Relaxed structures: Cs2PbTe2

In Cs2PbTe2, one Te atom in 12 was replaced by P or I. All runs used one cell of 30 atoms, in which the atoms and the lattice relaxed.

Cs2PbTe2 (C2/c), relaxed in r2SCAN+rVV10:
{"group": "C2/c", "cell": {"a": 11.277, "b": 15.639, "c": 7.79, "beta": 133.65}, "sites": [["Cs", "8f", 0.1766, 0.3559, 0.1762], ["Pb", "4e", 0, 0.0004, 0.75], ["Te", "8f", 0.2113, 0.1124, 0.2126]]}

Cs2PbTe2 (C2/c), relaxed in HSE06:
{"group": "C2/c", "cell": {"a": 11.54, "b": 15.61, "c": 7.871, "beta": 132.88}, "sites": [["Cs", "8f", 0.1658, 0.3559, 0.1657], ["Pb", "4e", 0, 0.0006, 0.75], ["Te", "8f", 0.2096, 0.1095, 0.2114]]}

Cs2PbTe2 (C2/c), relaxed in HISS:
{"group": "C2/c", "cell": {"a": 11.467, "b": 15.564, "c": 7.847, "beta": 132.9}, "sites": [["Cs", "8f", 0.1665, 0.3556, 0.1666], ["Pb", "4e", 0, 0.0005, 0.75], ["Te", "8f", 0.2094, 0.1096, 0.2108]]}

P substituting for Te in Cs2PbTe2 (C2/c), 1 in 12, spin-polarized, relaxed in r2SCAN:
30
Lattice="-4.2293 7.8595 3.8491 -4.0462 -7.8183 3.9657 8.2444 -0.217 15.5976" pbc="T T T"
Pb -0.032 0.081 1.936
Te -1.736 -1.676 3.933
Cs -2.662 2.353 3.876
Pb 0.047 0.016 5.892
Te -1.61 1.883 7.722
Te -2.324 -6.013 7.836
Cs -5.487 2.351 7.773
Cs -1.53 5.687 7.826
Te 1.832 -1.743 7.919
Te -6.499 -1.604 7.869
Cs -2.597 -2.159 7.951
Pb -0.016 -0.058 9.897
Cs -2.686 2.259 11.649
Cs 2.711 -2.439 11.709
Cs 1.388 5.152 11.676
Cs -1.359 -5.687 11.774
P 1.461 1.288 11.761
Te -1.742 -1.9 11.939
Pb 0.05 -0.083 13.554
Te 1.625 -1.994 15.537
Te -1.751 1.567 15.516
Te 6.445 1.567 15.472
Cs 2.622 2.077 15.522
Te 2.313 5.92 15.536
Cs 1.172 -5.921 15.607
Cs 5.521 -2.451 15.614
Pb -0.04 -0.167 17.51
Te 1.733 1.581 19.415
Cs 2.688 -2.412 19.527
Pb -0.003 -0.114 21.435

P substituting for Te in Cs2PbTe2 (C2/c), 1 in 12, spin-polarized, relaxed in PBEsol:
30
Lattice="-4.1785 7.713 3.8063 -3.9965 -7.6523 3.8813 8.1151 -0.1743 15.3122" pbc="T T T"
Pb -0.029 0.08 1.895
Te -1.737 -1.658 3.84
Cs -2.626 2.307 3.823
Pb 0.032 0.02 5.786
Te -1.602 1.875 7.621
Te -2.288 -5.859 7.702
Te -6.396 -1.565 7.721
Cs -5.399 2.307 7.658
Cs -1.515 5.604 7.698
Cs -2.57 -2.083 7.817
Te 1.821 -1.69 7.754
Pb -0.012 -0.017 9.718
Cs -1.348 -5.533 11.545
Cs 2.667 -2.342 11.489
Cs -2.674 2.243 11.465
Cs 1.358 5.072 11.467
P 1.463 1.327 11.572
Te -1.774 -1.827 11.699
Pb 0.022 -0.042 13.322
Te 6.307 1.57 15.206
Cs 1.103 -5.784 15.322
Cs 5.402 -2.367 15.319
Te 1.576 -1.942 15.253
Te -1.769 1.594 15.263
Cs 2.57 2.068 15.253
Te 2.243 5.829 15.268
Pb -0.056 -0.115 17.206
Te 1.729 1.6 19.087
Cs 2.636 -2.319 19.173
Pb -0.032 -0.058 21.056

P substituting for Te in Cs2PbTe2 (C2/c), 1 in 12, spin-polarized, relaxed in r2SCAN+rVV10:
30
Lattice="-4.1782 7.803 3.803 -3.958 -7.7421 3.9204 8.1152 -0.2383 15.425" pbc="T T T"
Pb -0.036 0.081 1.918
Cs -2.602 2.335 3.823
Te -1.729 -1.679 3.9
Pb 0.049 0.016 5.833
Te -1.59 1.902 7.636
Cs -5.414 2.347 7.679
Cs -1.537 5.659 7.744
Te -2.255 -5.932 7.752
Te 1.822 -1.755 7.836
Te -6.377 -1.599 7.789
Cs -2.547 -2.135 7.866
Pb -0.013 -0.053 9.775
Cs -2.633 2.238 11.509
Cs 2.658 -2.431 11.584
P 1.472 1.293 11.624
Cs 1.372 5.073 11.551
Cs -1.326 -5.634 11.68
Te -1.715 -1.901 11.797
Pb 0.061 -0.085 13.403
Te -1.736 1.567 15.331
Te 6.345 1.564 15.291
Cs 2.58 2.051 15.326
Cs 1.191 -5.886 15.415
Cs 5.453 -2.439 15.446
Te 1.616 -2.013 15.365
Te 2.254 5.838 15.372
Pb -0.037 -0.169 17.306
Te 1.72 1.592 19.179
Cs 2.624 -2.39 19.304
Pb 0.016 -0.113 21.193

P substituting for Te in Cs2PbTe2 (C2/c), 1 in 12, spin-polarized, relaxed in HSE06:
30
Lattice="-4.2795 7.7811 3.8435 -4.1171 -7.7642 3.9836 8.3572 -0.2262 15.6148" pbc="T T T"
Pb -0.034 0.09 1.934
Te -1.756 -1.648 3.927
Cs -2.754 2.331 3.887
Pb 0.051 -0.002 5.892
Te -1.633 1.819 7.713
Cs -5.501 2.315 7.785
Cs -1.486 5.614 7.833
Te -2.361 -6 7.853
Te 1.857 -1.722 7.943
Te -6.595 -1.582 7.896
Cs -2.683 -2.154 7.968
Pb -0.019 -0.091 9.918
Cs -1.338 -5.664 11.739
Cs 2.795 -2.422 11.727
Cs -2.757 2.22 11.668
Cs 1.365 5.102 11.682
P 1.456 1.236 11.777
Te -1.775 -1.895 11.98
Pb 0.037 -0.104 13.577
Te 1.632 -1.973 15.548
Te -1.772 1.517 15.53
Te 6.512 1.516 15.47
Te 2.348 5.879 15.542
Cs 1.116 -5.882 15.647
Cs 5.531 -2.448 15.63
Cs 2.694 2.042 15.562
Pb -0.048 -0.185 17.535
Te 1.759 1.518 19.443
Cs 2.779 -2.423 19.562
Pb -0.012 -0.143 21.462

P substituting for Te in Cs2PbTe2 (C2/c), 1 in 12, spin-polarized, relaxed in HISS:
30
Lattice="-4.1937 7.7285 3.7021 -4.0179 -7.8385 4.1151 8.2643 -0.5056 15.6966" pbc="T T T"
Pb -0.095 0.032 1.94
Cs -2.637 2.265 3.82
Te -1.674 -1.746 4.101
Pb 0.138 -0.112 5.905
Te -1.557 1.683 7.6
Cs -5.407 2.171 7.71
Te -2.314 -6.145 7.835
Cs -1.465 5.466 7.769
Cs -2.582 -2.307 8.03
Te -6.471 -1.747 8.039
Te 1.813 -1.9 8.138
Pb -0.03 -0.272 9.986
Cs -2.653 2.022 11.629
Cs 1.399 4.886 11.662
Cs -1.302 -5.9 11.822
P 1.458 1.016 11.81
Cs 2.774 -2.614 11.864
Te -1.66 -2.158 12.083
Pb 0.085 -0.325 13.637
Te 6.506 1.283 15.371
Te -1.7 1.309 15.476
Cs 2.707 1.794 15.548
Te 2.401 5.62 15.584
Te 1.659 -2.2 15.7
Cs 1.178 -6.141 15.764
Cs 5.541 -2.714 15.754
Pb -0.042 -0.453 17.58
Te 1.798 1.209 19.358
Cs 2.775 -2.752 19.682
Pb 0.151 -0.504 21.51

I substituting for Te in Cs2PbTe2 (C2/c), 1 in 12, spin-polarized, relaxed in r2SCAN:
30
Lattice="-4.1856 7.6811 3.7052 -4.3926 -7.919 3.9536 8.7438 -0.1365 15.5034" pbc="T T T"
Pb -0.062 -0.045 1.974
Cs -2.878 2.058 3.802
Te -1.757 -1.87 4
Pb -0.057 -0.116 5.969
Cs -3.025 -2.433 7.717
Cs -5.843 1.947 7.661
Cs -1.629 5.285 7.672
Te -6.877 -2.024 7.757
Te -2.71 -6.282 7.873
Te -1.944 1.439 7.863
Te 1.564 -1.819 8.124
Pb -0.188 -0.161 10.013
Te -2.23 -1.954 11.421
I 2.709 1.953 11.391
Cs -1.385 -5.75 11.595
Cs -3.087 1.987 11.581
Cs 1.346 5.518 11.57
Cs 3.167 -2.141 11.721
Pb -0.143 -0.747 13.495
Te -1.476 1.506 15.082
Cs 3.083 2.036 15.237
Te 2.834 5.897 15.265
Cs 2.031 -5.545 15.41
Te 7.042 1.594 15.399
Cs 6.124 -2.419 15.497
Te 2.358 -1.764 15.496
Pb 0.252 -0.3 17.179
Te 1.973 1.411 19.176
Cs 3.075 -2.499 19.33
Pb 0.218 -0.378 21.162

I substituting for Te in Cs2PbTe2 (C2/c), 1 in 12, spin-polarized, relaxed in PBEsol:
30
Lattice="-4.1551 7.5547 3.6843 -4.3373 -7.7386 3.8539 8.5749 -0.0724 15.1691" pbc="T T T"
Pb -0.047 -0.039 1.937
Cs -2.874 2.033 3.754
Te -1.77 -1.815 3.897
Pb -0.081 -0.064 5.851
Cs -5.785 1.953 7.545
Cs -3.002 -2.327 7.582
Te -6.779 -1.948 7.589
Cs -1.619 5.241 7.555
Te -2.65 -6.098 7.722
Te -1.97 1.482 7.738
Te 1.571 -1.733 7.923
Pb -0.198 -0.103 9.817
Te -2.221 -1.886 11.242
I 2.6 1.929 11.186
Cs 1.288 5.442 11.332
Cs -1.359 -5.593 11.367
Cs -3.079 2.016 11.371
Cs 3.083 -2.056 11.457
Pb -0.168 -0.599 13.224
Te -1.554 1.591 14.827
Cs 3.003 2.054 14.962
Te 2.684 5.827 14.96
Cs 1.925 -5.388 15.079
Te 2.271 -1.679 15.143
Te 6.866 1.629 15.11
Cs 5.968 -2.31 15.152
Pb 0.155 -0.231 16.824
Te 1.877 1.465 18.806
Cs 2.984 -2.356 18.913
Pb 0.119 -0.281 20.744

I substituting for Te in Cs2PbTe2 (C2/c), 1 in 12, spin-polarized, relaxed in r2SCAN+rVV10:
30
Lattice="-4.1024 7.5806 3.6109 -4.3191 -7.8693 3.9495 8.6139 -0.2203 15.3359" pbc="T T T"
Pb -0.09 -0.049 1.946
Cs -2.807 2.009 3.756
Te -1.723 -1.908 3.981
Pb -0.025 -0.149 5.906
Cs -5.742 1.866 7.541
Cs -2.943 -2.439 7.64
Cs -1.618 5.189 7.566
Te -6.734 -2.076 7.693
Te -2.675 -6.228 7.788
Te -1.901 1.401 7.752
Te 1.544 -1.874 8.079
Pb -0.16 -0.196 9.938
I 2.64 1.866 11.234
Te -2.211 -2.015 11.324
Cs -3.029 1.9 11.421
Cs 1.328 5.411 11.396
Cs -1.345 -5.766 11.471
Cs 3.147 -2.209 11.611
Pb -0.102 -0.83 13.339
Te -1.418 1.453 14.871
Cs 3.016 1.915 15.049
Te 2.825 5.719 15.056
Te 6.905 1.514 15.19
Cs 2.005 -5.593 15.259
Cs 6.081 -2.493 15.34
Te 2.379 -1.863 15.348
Pb 0.26 -0.405 16.968
Te 1.979 1.304 18.93
Cs 3.039 -2.588 19.134
Pb 0.26 -0.498 20.916

I substituting for Te in Cs2PbTe2 (C2/c), 1 in 12, spin-polarized, relaxed in HSE06:
30
Lattice="-4.2454 7.6317 3.7165 -4.4542 -7.8634 3.9576 8.8424 -0.1285 15.5066" pbc="T T T"
Pb -0.054 -0.045 1.986
Cs -2.99 2.043 3.785
Te -1.78 -1.831 4.017
Pb -0.061 -0.116 5.98
Cs -3.119 -2.432 7.734
Cs -5.885 1.941 7.686
Cs -1.583 5.24 7.654
Te -6.983 -1.999 7.787
Te -2.723 -6.279 7.889
Te -1.992 1.404 7.867
Te 1.578 -1.779 8.145
Pb -0.206 -0.139 10.003
Te -2.236 -1.926 11.41
I 2.736 1.962 11.391
Cs -1.372 -5.693 11.614
Cs -3.154 1.981 11.594
Cs 1.332 5.501 11.587
Cs 3.206 -2.127 11.739
Pb -0.17 -0.75 13.511
Te -1.542 1.453 15.097
Cs 3.168 2.042 15.234
Te 2.82 5.894 15.283
Cs 1.997 -5.488 15.42
Te 7.145 1.583 15.4
Cs 6.132 -2.384 15.502
Te 2.37 -1.718 15.513
Pb 0.228 -0.301 17.193
Te 1.939 1.4 19.19
Cs 3.154 -2.463 19.322
Pb 0.19 -0.378 21.18

I substituting for Te in Cs2PbTe2 (C2/c), 1 in 12, spin-polarized, relaxed in HISS:
30
Lattice="-4.1673 7.5634 3.5927 -4.3872 -7.9385 4.1101 8.6837 -0.3942 15.5467" pbc="T T T"
Pb -0.181 -0.088 2.013
Cs -2.908 1.945 3.78
Te -2.583 5.753 3.905
Te -1.696 -1.955 4.25
Pb -0.02 -0.235 6.077
Cs -1.654 5.058 7.638
Cs -5.865 1.782 7.693
Cs -3.128 -2.59 7.837
Te -2.774 -6.423 7.909
Te -1.992 1.203 7.866
Te 1.489 -1.973 8.327
Pb -0.225 -0.301 10.11
I 2.679 1.821 11.315
Te -2.274 -2.107 11.486
Cs -3.154 1.764 11.572
Cs 1.326 5.364 11.577
Cs -1.412 -5.873 11.698
Cs 3.189 -2.364 11.845
Pb -0.168 -1.022 13.51
Te -1.483 1.2 15.029
Cs 3.14 1.787 15.156
Te 2.85 5.641 15.305
Cs 2.008 -5.727 15.505
Cs 6.127 -2.659 15.547
Te 2.413 -1.959 15.611
Pb 0.23 -0.615 17.177
Te 1.888 1.107 19.052
Te 2.731 -6.568 19.348
Cs 3.087 -2.772 19.396
Pb 0.298 -0.732 21.208
